Relaxed structures from a DFT study of interstitial Au in BN (P63/mmc)

They can include metastable forms and reference structures, such as a clean host or a free molecule. Learned potentials proposed many of the starting structures, and made any amorphous part.

A periodic cell (AuB48N48, charge +1), relaxed in HSE06:
97
Lattice="3.7508 -6.4965 6.5286 -7.5016 0 6.5286 -5.001 -8.662 0" pbc="T T T"
B -2.481 -7.214 1.709
N -2.488 -5.773 1.682
B -3.733 -5.051 1.729
B -1.238 -5.047 1.657
N -3.739 -3.611 1.745
N -4.988 -5.775 1.778
N -1.238 -3.606 1.771
B 0.021 -2.899 1.814
B -3.723 -9.39 1.869
N -3.729 -7.941 1.85
B -4.956 -7.201 1.888
B -2.493 -2.901 1.861
N -6.24 -7.946 1.976
N -2.505 -1.462 2.039
N 0.032 -1.464 2.022
B -1.236 -0.774 2.104
N 1.242 -5.032 4.506
B -3.746 -12.258 4.715
N 0.004 -7.215 4.672
B -0.004 -5.767 4.656
N -2.489 -11.549 4.758
N -1.237 -9.383 4.841
B -1.245 -7.942 4.814
N -1.239 -5.054 4.836
N -4.987 -11.553 4.896
B -2.487 -10.107 4.869
N -8.741 -9.385 4.949
B -8.745 -7.941 4.922
N -2.488 -7.222 4.903
B -7.492 -5.775 4.928
B -2.489 -5.779 4.904
N -6.24 -5.055 4.932
B -6.234 -3.615 4.872
B -1.239 -3.611 4.907
N -4.991 -2.886 4.906
B -4.983 -1.445 4.859
B -7.492 -10.112 4.986
B -4.986 -10.11 4.965
N -6.24 -9.387 4.995
N -3.735 -9.389 4.957
B -6.241 -7.942 4.999
B -3.737 -7.945 4.959
N -7.493 -7.22 4.962
N -4.989 -7.222 4.979
B -4.988 -5.777 4.961
N -3.737 -5.056 4.95
B -3.74 -3.613 4.953
N -2.489 -2.893 4.975
Au 2.512 -6.501 6.524
N -6.239 -12.269 8.147
B -7.49 -11.543 8.101
N -7.489 -10.1 8.103
N -4.988 -10.104 8.118
B -8.738 -9.377 8.149
B -6.239 -9.379 8.091
B -3.737 -9.383 8.123
N -8.74 -7.934 8.149
N -6.237 -7.934 8.075
N -3.734 -7.938 8.092
B -7.49 -7.212 8.094
B -4.986 -7.214 8.055
B -2.484 -7.213 8.134
N -7.493 -5.768 8.098
N -4.989 -5.769 8.061
N -2.484 -5.77 8.107
B -6.242 -5.046 8.091
B -3.736 -5.046 8.071
N -3.739 -3.603 8.082
B -4.993 -11.544 8.178
N -9.989 -10.101 8.22
N -2.487 -10.106 8.179
B -1.237 -9.385 8.23
N -1.237 -7.94 8.234
B -1.241 -5.048 8.196
N -6.239 -3.604 8.162
B -4.988 -2.882 8.15
N -3.74 -12.269 8.28
B -2.487 -11.544 8.258
B -3.77 -13.695 8.403
B 0.001 -7.225 8.402
N 0.005 -5.776 8.357
N -8.721 -13.693 11.019
B -4.989 -5.718 10.953
N -4.99 -7.208 11.077
B -7.478 -14.431 11.183
B -8.736 -12.255 11.196
B -6.271 -7.957 11.161
B -3.709 -7.958 11.178
N -2.481 -7.218 11.226
N -7.488 -11.547 11.309
B -7.495 -10.107 11.322
B -4.988 -10.107 11.318
N -6.24 -9.383 11.27
N -3.734 -9.384 11.297
N -6.243 -13.713 11.351
B -6.238 -12.268 11.352
N -4.99 -11.544 11.399

A periodic cell (AuB48N48, net moment 1 μB), relaxed in HSE06:
97
Lattice="3.7508 -6.4965 6.5286 -7.5016 0 6.5286 -5.001 -8.662 0" pbc="T T T"
B -2.494 -7.212 1.715
N -2.49 -5.767 1.702
B -3.738 -5.045 1.741
B -1.239 -5.04 1.695
N -4.988 -5.766 1.783
N -3.738 -3.602 1.762
N -1.236 -3.6 1.843
B -3.727 -9.382 1.919
N -3.74 -7.933 1.868
B -4.988 -7.2 1.945
B -2.495 -2.886 1.921
B 0.024 -2.885 1.898
B -1.238 -0.714 2.044
N -6.241 -7.897 2.134
N -2.521 -1.454 2.114
N 0.045 -1.456 2.123
N 0.002 -7.206 4.617
N 1.257 -5.038 4.638
B 0.006 -5.761 4.701
B -3.741 -12.265 4.822
N -2.489 -11.544 4.84
N -1.236 -9.375 4.822
B -1.238 -7.931 4.79
B -6.241 -3.603 4.793
B -4.988 -1.435 4.824
B -2.486 -10.099 4.899
B -8.745 -7.929 4.937
N -2.484 -7.212 4.911
B -7.493 -5.764 4.907
B -2.489 -5.768 4.918
N -6.241 -5.043 4.902
N -1.237 -5.048 4.876
B -3.741 -3.599 4.947
N -4.994 -2.878 4.865
N -4.985 -11.545 4.963
B -7.494 -10.099 5.001
B -4.988 -10.099 5
N -8.746 -9.372 4.96
N -6.241 -9.377 5.034
N -3.733 -9.377 4.987
B -6.241 -7.931 5.009
B -3.736 -7.933 4.979
N -7.495 -7.206 4.987
N -4.988 -7.209 5.004
B -4.989 -5.766 4.96
N -3.738 -5.043 4.952
B -1.236 -3.604 4.953
N -2.488 -2.883 4.996
Au 2.526 -7.207 6.456
N -6.244 -7.93 8.027
N -3.733 -7.932 8.03
B -4.988 -7.209 8.021
N -4.988 -5.763 8.03
N -6.236 -12.265 8.139
B -7.488 -11.542 8.102
N -7.491 -10.098 8.089
N -4.987 -10.099 8.075
N -2.485 -10.101 8.14
B -6.24 -9.376 8.053
B -3.734 -9.377 8.074
N -8.746 -7.931 8.142
B -7.496 -7.207 8.079
B -2.481 -7.211 8.102
N -7.493 -5.761 8.114
N -2.483 -5.767 8.094
B -6.24 -5.041 8.108
B -3.735 -5.042 8.065
N -3.739 -3.599 8.099
B -4.986 -11.542 8.154
B -2.486 -11.542 8.242
B -8.741 -9.375 8.152
B -1.236 -9.378 8.214
N -1.234 -7.934 8.216
B -1.231 -5.048 8.187
N -6.239 -3.6 8.22
B -4.989 -2.878 8.189
N -3.739 -12.261 8.269
N -9.988 -10.097 8.255
B -3.739 -13.695 8.446
B 0.004 -7.215 8.418
N 0.014 -5.767 8.355
N -4.992 -7.209 10.772
B -6.258 -7.941 11.018
B -3.723 -7.938 11.03
B -4.989 -5.749 11.035
N -8.735 -13.697 11.136
N -6.241 -9.384 11.119
N -3.733 -9.382 11.136
B -7.487 -14.425 11.212
B -4.987 -10.103 11.188
N -2.477 -7.209 11.159
B -8.74 -12.259 11.282
N -7.49 -11.539 11.322
N -4.992 -11.537 11.349
B -7.491 -10.097 11.27
N -6.246 -13.706 11.373
B -6.242 -12.262 11.35

A periodic cell (AuB48N48, charge -1), relaxed in HSE06:
97
Lattice="3.7508 -6.4965 6.5286 -7.5016 0 6.5286 -5.001 -8.662 0" pbc="T T T"
B -3.721 -9.386 1.547
N -3.726 -7.944 1.5
B -4.977 -7.218 1.526
B -2.471 -7.219 1.515
N -4.98 -5.774 1.515
N -2.472 -5.774 1.47
B -3.724 -5.05 1.517
B -1.219 -5.055 1.518
N -3.727 -3.602 1.535
N -1.22 -3.607 1.5
B -2.474 -2.886 1.548
N -6.229 -7.941 1.598
B 0.032 -2.892 1.558
N -2.475 -1.442 1.632
N 0.028 -1.446 1.553
B -1.224 -0.722 1.59
N -2.503 -7.231 4.3
N -3.8 -4.992 4.331
N -1.212 -4.995 4.324
B -3.742 -7.912 4.526
B -1.268 -7.914 4.552
N -5.001 -7.182 4.625
B -5.008 -5.726 4.564
B -2.506 -5.742 4.599
B -0.005 -5.726 4.582
B -3.77 -3.583 4.588
B -1.244 -3.583 4.551
N -5.004 -11.513 4.725
N -3.755 -9.353 4.703
N -1.254 -9.355 4.748
N -0.011 -7.181 4.66
N -2.506 -2.859 4.653
B -3.759 -12.236 4.811
B -7.503 -10.086 4.81
B -5.004 -10.073 4.751
B -2.507 -10.071 4.781
N -6.254 -9.351 4.798
B -6.242 -7.902 4.79
N -6.261 -5.018 4.777
N 1.245 -5.017 4.807
N -5.008 -2.855 4.818
N -2.509 -11.513 4.896
N -8.751 -9.358 4.935
N -7.497 -7.187 4.905
B -7.502 -5.742 4.892
B -6.256 -3.577 4.851
B -5.005 -1.418 4.943
B -8.748 -7.912 4.975
Au -2.486 -5.763 6.633
N -8.717 -7.947 8.049
B -2.477 -11.549 8.141
N -9.971 -10.112 8.139
B -8.72 -9.388 8.135
B -7.467 -7.221 8.101
N -7.463 -5.779 8.072
N -3.727 -12.274 8.226
N -7.471 -10.111 8.228
N -2.473 -10.103 8.203
B -6.22 -9.388 8.226
B -1.22 -9.378 8.219
N -6.218 -7.944 8.199
B -6.216 -5.061 8.22
N -6.218 -3.614 8.174
B -3.728 -13.72 8.259
B -4.977 -11.554 8.315
N -4.972 -10.109 8.258
B -3.722 -9.381 8.297
B -4.966 -2.893 8.255
B -7.473 -11.548 8.401
N -1.214 -7.947 8.418
B -4.975 -7.223 8.37
B 0.033 -7.222 8.352
N -4.98 -5.781 8.428
N 0.037 -5.78 8.449
N -6.221 -12.267 8.482
N -3.727 -7.948 8.454
B -2.469 -7.215 8.542
B -3.716 -5.059 8.544
N -3.725 -3.603 8.457
B -1.224 -5.059 8.575
N -2.47 -5.78 8.932
B -7.511 -10.072 11.407
N -6.261 -9.346 11.425
B -6.272 -7.898 11.372
B -7.506 -14.407 11.549
B -8.762 -12.237 11.5
B -6.254 -12.239 11.53
N -7.507 -11.516 11.499
N -5.003 -11.515 11.488
B -5.01 -10.07 11.472
N -3.757 -9.352 11.478
B -3.761 -7.908 11.516
N -5.014 -7.184 11.476
B -5.014 -5.738 11.467
N -8.763 -13.68 11.557
N -6.249 -13.683 11.566
N -2.506 -7.193 11.567

A periodic cell (AuB48N48, charge -2, net moment 1 μB), relaxed in HSE06:
97
Lattice="3.7508 -6.4965 6.5286 -7.5016 0 6.5286 -5.001 -8.662 0" pbc="T T T"
B -2.499 -7.216 1.701
N -2.488 -5.768 1.704
B -3.736 -5.046 1.74
B -1.232 -5.04 1.709
N -3.745 -7.934 1.846
N -4.987 -5.762 1.781
N -3.736 -3.607 1.763
N -1.235 -3.599 1.836
B -3.734 -9.387 1.896
B -4.998 -7.2 1.94
B -2.494 -2.879 1.919
B 0.027 -2.875 1.882
B -1.238 -0.707 1.924
N -6.241 -7.886 2.126
N -2.522 -1.458 2.101
N 0.05 -1.456 2.1
N 0.018 -7.2 4.603
N 1.257 -5.053 4.614
B 0.006 -5.764 4.684
B -3.734 -12.287 4.806
N -2.485 -11.548 4.824
N -1.229 -9.373 4.812
B -1.215 -7.923 4.787
B -6.262 -3.586 4.789
B -5.015 -1.422 4.809
B -2.478 -10.102 4.892
B -8.745 -7.93 4.941
N -2.476 -7.209 4.922
B -7.493 -5.766 4.916
B -2.489 -5.764 4.927
N -6.247 -5.035 4.914
N -1.242 -5.043 4.87
B -3.752 -3.594 4.947
B -1.24 -3.603 4.947
N -5.001 -2.871 4.858
N -4.983 -11.554 4.956
B -7.497 -10.094 4.992
B -4.985 -10.105 4.996
N -8.754 -9.372 4.954
N -6.239 -9.378 5.042
N -3.73 -9.379 4.992
B -6.237 -7.931 5.032
B -3.73 -7.931 5.002
N -7.493 -7.209 5.006
N -4.984 -7.207 5.024
B -4.996 -5.763 4.985
N -3.743 -5.041 4.963
N -2.494 -2.88 4.991
Au 2.517 -7.222 6.291
N -6.236 -12.266 8.14
B -7.49 -11.541 8.086
N -7.496 -10.101 8.072
N -4.988 -10.095 8.12
N -2.477 -10.104 8.136
B -8.744 -9.376 8.132
B -6.245 -9.362 8.105
B -3.729 -9.364 8.132
N -8.754 -7.933 8.127
N -6.259 -7.94 8.149
B -7.486 -7.218 8.133
N -2.483 -5.769 8.14
N -4.987 -5.748 8.148
B -3.749 -5.048 8.114
N -3.739 -3.595 8.079
B -4.988 -11.533 8.17
B -2.486 -11.539 8.24
N -9.989 -10.097 8.229
B -1.232 -9.379 8.212
N -3.719 -7.942 8.154
N -1.227 -7.938 8.209
B -2.49 -7.223 8.158
N -7.491 -5.764 8.163
B -1.233 -5.053 8.199
B -6.226 -5.044 8.159
N -6.239 -3.594 8.202
B -4.99 -2.878 8.167
N -3.739 -12.255 8.275
N 0.018 -5.768 8.349
B -3.733 -13.693 8.447
B 0.011 -7.223 8.408
B -4.989 -7.21 8.566
N -4.991 -7.204 10.21
B -6.167 -7.892 11.008
B -3.815 -7.89 11.017
B -4.989 -5.845 11.01
N -8.734 -13.713 11.111
N -6.229 -9.379 11.096
N -3.749 -9.377 11.115
N -2.495 -7.2 11.138
B -7.485 -14.426 11.193
B -4.988 -10.105 11.168
B -8.739 -12.281 11.262
B -6.239 -12.263 11.338
N -7.488 -11.541 11.304
N -4.989 -11.546 11.341
B -7.471 -10.088 11.251
N -6.238 -13.703 11.365

A periodic cell (AuB48N48, charge +3), relaxed in HSE06:
97
Lattice="3.7508 -6.4965 6.5286 -7.5016 0 6.5286 -5.001 -8.662 0" pbc="T T T"
B 0.002 -2.913 1.644
B -1.245 -5.055 1.662
N -3.749 -3.611 1.695
N -1.247 -3.6 1.654
B -2.509 -2.895 1.721
N -4.994 -5.768 1.84
N -2.492 -5.769 1.757
B -3.737 -5.046 1.77
N -2.517 -1.449 1.812
N 0.003 -1.41 1.756
N -6.244 -7.935 1.866
B -2.465 -7.201 1.861
B -1.306 -0.739 1.93
B -3.686 -9.368 1.964
B -4.966 -7.173 2.009
N -3.717 -7.922 2.065
N 1.24 -5.049 4.699
B -3.756 -12.267 4.843
B -8.735 -7.938 4.847
N -0.005 -7.217 4.785
B -0.015 -5.773 4.783
B -6.25 -3.611 4.808
B -4.97 -1.459 4.819
N -2.498 -11.553 4.908
N -4.993 -11.546 4.905
B -7.493 -10.105 4.926
B -4.995 -10.102 4.949
B -2.5 -10.098 4.937
N -8.751 -9.38 4.883
N -6.244 -9.377 4.926
N -3.747 -9.377 4.947
N -1.25 -9.383 4.915
B -6.247 -7.934 4.939
B -1.256 -7.935 4.899
N -7.498 -7.212 4.897
N -4.998 -7.208 4.938
B -7.501 -5.769 4.872
B -4.997 -5.763 4.932
B -2.499 -5.768 4.94
N -6.252 -5.042 4.882
N -3.748 -5.045 4.944
N -1.248 -5.048 4.894
B -3.74 -3.607 4.92
B -1.246 -3.605 4.915
N -5 -2.884 4.863
N -2.495 -2.881 4.934
B -3.745 -7.931 4.962
N -2.497 -7.211 4.959
Au 3.722 -6.501 6.528
N -6.256 -12.276 8.123
B -7.506 -11.551 8.131
B -5.013 -11.549 8.137
N -7.504 -10.109 8.147
N -5.005 -10.111 8.11
B -6.253 -9.388 8.107
B -3.755 -9.394 8.121
N -6.254 -7.944 8.087
N -3.754 -7.949 8.114
B -7.495 -7.221 8.144
B -5.006 -7.225 8.088
B -2.505 -7.223 8.117
N -7.502 -5.773 8.13
N -5.006 -5.778 8.102
N -2.508 -5.779 8.126
B -6.253 -5.057 8.108
B -3.757 -5.054 8.099
B -1.261 -5.052 8.135
N -6.256 -3.602 8.133
N -3.76 -3.609 8.137
N -3.753 -12.275 8.197
B -2.503 -11.547 8.247
N -2.5 -10.115 8.172
B -8.736 -9.381 8.247
B -1.252 -9.389 8.191
N -1.255 -7.945 8.17
B -0.019 -7.22 8.237
N -0.002 -5.777 8.193
B -4.997 -2.889 8.189
B -3.785 -13.696 8.252
N -9.993 -10.105 8.321
N -8.745 -7.939 8.252
B -3.777 -7.983 11.043
N -5.03 -7.235 10.973
B -5.063 -5.783 11.068
B -7.448 -14.422 11.161
N -3.757 -9.389 11.208
B -6.287 -7.956 11.177
N -2.506 -7.223 11.204
N -8.761 -13.746 11.306
N -6.239 -13.71 11.289
B -5.015 -10.11 11.281
N -6.26 -9.386 11.291
B -6.245 -12.263 11.357
B -8.757 -12.244 11.412
N -7.507 -11.556 11.408
N -5.004 -11.545 11.368
B -7.508 -10.102 11.389

A periodic cell (AuB48N48, charge -3), relaxed in HSE06:
97
Lattice="3.7508 -6.4965 6.5286 -7.5016 0 6.5286 -5.001 -8.662 0" pbc="T T T"
N -2.49 -5.765 1.741
B -3.733 -5.039 1.74
N -3.732 -3.599 1.717
B -3.895 -9.419 1.806
B -2.52 -7.224 1.752
N -4.988 -5.746 1.775
B -1.233 -5.038 1.772
N -3.765 -7.921 1.902
B -4.99 -7.184 1.946
N -1.236 -3.592 1.903
B -2.488 -2.874 1.882
N -2.485 -1.444 1.973
B -1.158 -0.748 2.043
N -6.234 -7.904 2.067
B 0.014 -2.85 2.056
N -4.973 -10.13 2.737
B -4.984 -10.109 4.41
B -5.019 -1.415 4.725
B -3.75 -12.303 4.823
N -4.992 -11.576 4.835
N -2.496 -11.551 4.814
N -6.26 -9.368 4.831
N -3.728 -9.368 4.845
N 0.027 -7.206 4.753
B 0.01 -5.766 4.818
N 1.266 -5.088 4.789
B -6.269 -3.583 4.751
N -5.01 -2.866 4.804
B -7.498 -10.079 4.88
B -2.501 -10.094 4.858
N -8.767 -9.363 4.878
N -1.234 -9.371 4.873
B -8.752 -7.922 4.87
B -6.25 -7.943 4.917
B -3.738 -7.945 4.932
B -1.222 -7.925 4.876
N -4.996 -7.206 4.944
B -7.503 -5.76 4.895
N -6.256 -5.031 4.89
N -1.25 -5.047 4.94
B -3.757 -3.587 4.906
B -1.237 -3.598 4.909
N -2.505 -2.872 4.909
N -7.504 -7.2 4.955
N -2.482 -7.205 4.968
B -5.005 -5.766 4.95
B -2.497 -5.763 4.969
N -3.755 -5.036 4.956
Au 3.212 -7.268 6.494
N -6.237 -12.266 8.104
B -7.499 -11.544 8.078
B -4.986 -11.536 8.125
N -7.52 -10.104 8.072
N -4.997 -10.097 8.119
N -2.482 -10.095 8.108
B -8.793 -9.387 8.136
B -6.262 -9.367 8.108
B -3.74 -9.358 8.134
N -1.217 -7.934 8.146
N -2.484 -5.768 8.134
B -1.23 -5.053 8.149
B -3.756 -5.047 8.148
N -3.747 -3.597 8.107
N -3.732 -12.262 8.212
B -2.485 -11.531 8.204
N -10.046 -10.099 8.208
B -1.23 -9.373 8.163
N -8.77 -7.938 8.157
N -6.269 -7.945 8.19
N -3.728 -7.936 8.21
B -7.501 -7.228 8.179
B -2.491 -7.223 8.159
N -7.497 -5.768 8.244
N -4.998 -5.739 8.212
B -6.238 -5.032 8.248
B -5.002 -2.866 8.224
B 0.038 -7.22 8.296
N 0.027 -5.77 8.253
N -6.256 -3.579 8.325
B -3.719 -13.709 8.354
B -5.009 -7.205 8.636
N -5.03 -7.216 10.284
B -3.815 -7.887 10.991
N -2.486 -7.189 11.008
B -7.487 -14.412 11.128
N -8.736 -13.714 11.141
N -3.755 -9.378 11.078
B -6.187 -7.895 11.078
B -4.992 -10.095 11.19
N -6.232 -9.365 11.197
B -4.978 -5.911 11.2
N -6.241 -13.692 11.303
B -8.754 -12.281 11.272
B -6.252 -12.253 11.328
N -7.498 -11.533 11.319
N -5 -11.536 11.348
B -7.484 -10.081 11.319

A periodic cell (AuB48N48, charge +2, net moment 1 μB), relaxed in HSE06:
97
Lattice="3.7508 -6.4965 6.5286 -7.5016 0 6.5286 -5.001 -8.662 0" pbc="T T T"
B -2.476 -7.214 1.71
N -2.487 -5.773 1.689
B -1.236 -5.054 1.659
B -3.733 -5.05 1.729
N -3.737 -3.61 1.733
N -3.728 -7.937 1.845
N -4.986 -5.775 1.787
N -1.237 -3.607 1.757
B -2.493 -2.902 1.829
B 0.02 -2.903 1.786
B -3.718 -9.383 1.852
B -4.951 -7.195 1.905
N -6.241 -7.943 1.987
N -2.5 -1.455 1.991
N 0.029 -1.458 1.977
B -1.235 -0.771 2.115
N 1.248 -5.037 4.552
B -3.748 -12.255 4.743
N 0.003 -7.218 4.685
B -0.008 -5.772 4.679
N -2.49 -11.55 4.772
N -1.24 -9.384 4.84
B -1.248 -7.942 4.82
N -1.236 -5.055 4.842
N -4.988 -11.55 4.897
B -2.491 -10.103 4.87
N -8.741 -9.382 4.934
N -3.737 -9.387 4.946
B -8.741 -7.94 4.912
N -7.492 -7.217 4.95
N -2.488 -7.219 4.904
B -7.491 -5.772 4.922
B -2.493 -5.777 4.907
N -6.239 -5.054 4.93
B -6.232 -3.615 4.869
B -3.739 -3.611 4.948
B -1.239 -3.608 4.908
N -4.989 -2.887 4.901
B -4.98 -1.448 4.852
B -7.492 -10.109 4.975
B -4.988 -10.108 4.958
N -6.24 -9.385 4.972
B -6.241 -7.939 4.987
B -3.738 -7.942 4.955
N -4.989 -7.22 4.973
B -4.987 -5.775 4.959
N -3.737 -5.054 4.952
N -2.486 -2.89 4.965
Au 2.519 -6.496 6.528
N -6.24 -12.269 8.148
B -7.49 -11.544 8.104
N -7.489 -10.102 8.103
N -4.987 -10.104 8.119
B -6.239 -9.382 8.094
B -3.736 -9.384 8.127
N -6.239 -7.936 8.082
N -3.736 -7.939 8.1
B -7.489 -7.214 8.102
B -4.987 -7.217 8.066
B -2.487 -7.215 8.137
N -7.49 -5.769 8.112
N -4.989 -5.772 8.083
N -2.487 -5.773 8.116
B -6.24 -5.048 8.098
B -3.736 -5.048 8.078
N -3.74 -3.605 8.089
B -4.987 -2.886 8.149
B -4.996 -11.542 8.179
N -9.992 -10.102 8.218
N -2.485 -10.108 8.182
B -8.735 -9.381 8.151
B -1.236 -9.386 8.224
N -8.739 -7.938 8.155
N -1.235 -7.939 8.229
B -1.246 -5.046 8.196
N -6.24 -3.605 8.162
N -3.741 -12.268 8.286
B -2.486 -11.544 8.264
B -3.779 -13.687 8.42
B -0.007 -7.219 8.382
N 0.003 -5.773 8.354
B -4.989 -5.723 10.941
N -8.726 -13.699 11.062
B -6.279 -7.964 11.149
N -4.991 -7.214 11.065
B -7.471 -14.435 11.196
B -8.735 -12.253 11.226
B -3.7 -7.964 11.159
N -2.478 -7.219 11.223
N -6.242 -13.714 11.349
N -7.49 -11.547 11.319
B -7.496 -10.107 11.325
B -4.989 -10.108 11.314
N -6.242 -9.385 11.265
N -3.735 -9.384 11.29
B -6.24 -12.268 11.355
N -4.992 -11.544 11.395

A periodic cell (AuB48N48, charge +2, net moment 1 μB), relaxed in DD-RSH-CAM:
97
Lattice="3.7508 -6.4965 6.5286 -7.5016 0 6.5286 -5.001 -8.662 0" pbc="T T T"
B -2.475 -7.213 1.713
N -2.486 -5.773 1.694
B -3.731 -5.05 1.734
B -1.235 -5.055 1.667
N -3.737 -3.61 1.73
N -1.237 -3.607 1.748
B -3.716 -9.382 1.84
N -3.728 -7.937 1.833
N -4.986 -5.774 1.791
B -2.492 -2.906 1.817
B 0.02 -2.906 1.778
B -4.948 -7.192 1.904
N 0.024 -1.455 1.942
N -6.239 -7.945 1.968
N -2.499 -1.455 1.962
B -1.238 -0.771 2.102
N 1.251 -5.039 4.585
N 0.002 -7.219 4.695
B -0.01 -5.774 4.688
B -3.745 -12.25 4.75
N -2.489 -11.55 4.78
N -1.24 -9.383 4.834
B -1.251 -7.943 4.815
N -1.236 -5.056 4.84
B -4.978 -1.45 4.846
N -4.988 -11.55 4.886
B -4.987 -10.107 4.938
B -2.491 -10.101 4.861
N -8.739 -9.385 4.916
N -6.238 -9.384 4.944
N -3.738 -9.385 4.927
B -8.741 -7.942 4.897
B -3.74 -7.941 4.939
N -7.493 -7.217 4.931
N -2.49 -7.219 4.896
B -7.491 -5.772 4.909
B -4.989 -5.774 4.948
B -2.493 -5.777 4.899
N -6.24 -5.052 4.921
N -3.738 -5.055 4.941
B -6.232 -3.614 4.862
B -3.738 -3.613 4.935
B -1.239 -3.609 4.896
N -4.988 -2.888 4.892
N -2.486 -2.891 4.946
B -7.49 -10.11 4.952
B -6.241 -7.939 4.964
N -4.99 -7.219 4.955
Au 2.515 -6.496 6.527
B -7.49 -11.544 8.118
N -7.491 -10.102 8.114
N -4.988 -10.104 8.13
B -6.24 -9.383 8.105
B -3.737 -9.385 8.142
N -6.237 -7.938 8.099
N -3.735 -7.94 8.12
B -7.487 -7.215 8.117
B -4.987 -7.218 8.089
N -7.49 -5.771 8.129
N -4.988 -5.772 8.11
N -2.488 -5.772 8.135
B -6.24 -5.05 8.118
B -3.736 -5.046 8.101
N -3.741 -3.604 8.108
N -6.24 -12.268 8.159
B -4.996 -11.542 8.189
N -9.992 -10.101 8.217
N -2.485 -10.108 8.194
B -8.735 -9.379 8.157
B -1.237 -9.385 8.232
N -8.737 -7.937 8.161
N -1.235 -7.939 8.233
B -2.488 -7.215 8.154
B -1.248 -5.045 8.205
N -6.24 -3.607 8.171
B -4.988 -2.886 8.16
N -3.741 -12.27 8.291
B -2.487 -11.543 8.276
N 0.003 -5.772 8.345
B -3.779 -13.687 8.42
B -0.008 -7.217 8.377
B -4.989 -5.723 10.953
N -8.729 -13.701 11.092
N -4.988 -7.211 11.086
B -7.469 -14.436 11.204
B -8.735 -12.251 11.237
B -6.28 -7.963 11.15
B -3.697 -7.966 11.16
N -2.478 -7.219 11.234
N -6.242 -13.714 11.346
B -6.24 -12.268 11.349
N -7.49 -11.546 11.323
B -7.497 -10.106 11.32
B -4.99 -10.11 11.303
N -6.242 -9.382 11.262
N -3.736 -9.384 11.288
N -4.992 -11.545 11.385

A periodic cell (AuB48N48, charge +1), relaxed in DD-RSH-CAM:
97
Lattice="3.7508 -6.4965 6.5286 -7.5016 0 6.5286 -5.001 -8.662 0" pbc="T T T"
B -2.48 -7.215 1.715
N -2.489 -5.773 1.695
B -3.734 -5.051 1.738
B -1.238 -5.05 1.67
N -3.731 -7.94 1.849
N -4.988 -5.775 1.79
N -3.739 -3.611 1.751
N -1.237 -3.608 1.775
B 0.019 -2.898 1.813
B -3.726 -9.388 1.865
B -4.958 -7.2 1.903
B -2.492 -2.901 1.856
N -6.239 -7.946 2.003
N -2.504 -1.463 2.03
N 0.03 -1.463 2.014
B -1.237 -0.775 2.113
N 1.245 -5.03 4.513
B -3.745 -12.257 4.714
N 0.004 -7.215 4.674
B 0 -5.767 4.661
N -2.488 -11.549 4.752
N -1.237 -9.384 4.829
B -1.245 -7.942 4.809
N -1.237 -5.056 4.829
B -4.986 -1.448 4.849
N -4.989 -11.552 4.878
B -4.986 -10.11 4.946
B -2.488 -10.107 4.855
N -8.744 -9.386 4.93
N -3.736 -9.388 4.937
B -8.743 -7.942 4.907
B -3.736 -7.944 4.945
N -7.492 -7.219 4.949
N -2.487 -7.22 4.894
B -7.492 -5.774 4.917
B -2.49 -5.777 4.895
N -6.24 -5.053 4.925
N -3.74 -5.057 4.942
B -6.236 -3.613 4.865
B -3.738 -3.614 4.939
B -1.24 -3.613 4.892
N -4.99 -2.889 4.896
B -7.493 -10.111 4.966
N -6.239 -9.388 4.974
B -6.241 -7.943 4.983
N -4.989 -7.223 4.968
B -4.99 -5.778 4.952
N -2.488 -2.891 4.955
Au 2.512 -6.5 6.529
B -7.488 -11.543 8.115
N -7.489 -10.1 8.111
N -4.987 -10.102 8.127
B -6.239 -9.38 8.101
B -3.735 -9.381 8.135
N -6.238 -7.935 8.085
N -3.735 -7.936 8.105
B -7.49 -7.211 8.109
B -4.987 -7.214 8.07
B -2.484 -7.215 8.147
N -7.49 -5.768 8.118
N -4.987 -5.769 8.081
N -2.485 -5.772 8.125
B -6.24 -5.046 8.11
B -3.735 -5.045 8.089
N -3.738 -3.602 8.1
N -6.237 -12.269 8.157
B -4.992 -11.542 8.187
N -9.991 -10.101 8.225
N -2.487 -10.107 8.193
B -8.739 -9.379 8.158
B -1.237 -9.384 8.238
N -8.739 -7.936 8.159
N -1.234 -7.939 8.242
B -1.243 -5.048 8.204
N -6.239 -3.604 8.178
B -4.987 -2.882 8.163
N -3.741 -12.27 8.29
B -2.488 -11.545 8.269
B -3.768 -13.695 8.416
B 0.003 -7.223 8.399
N 0.005 -5.774 8.358
B -4.991 -5.72 10.943
N -8.726 -13.695 11.026
N -4.986 -7.212 11.049
B -6.27 -7.954 11.149
B -7.48 -14.427 11.185
B -8.735 -12.256 11.198
B -3.706 -7.958 11.164
N -2.48 -7.214 11.225
N -6.241 -13.715 11.341
B -6.241 -12.269 11.344
N -7.488 -11.545 11.302
B -7.493 -10.105 11.315
B -4.99 -10.109 11.311
N -6.239 -9.38 11.26
N -3.738 -9.384 11.29
N -4.991 -11.547 11.388
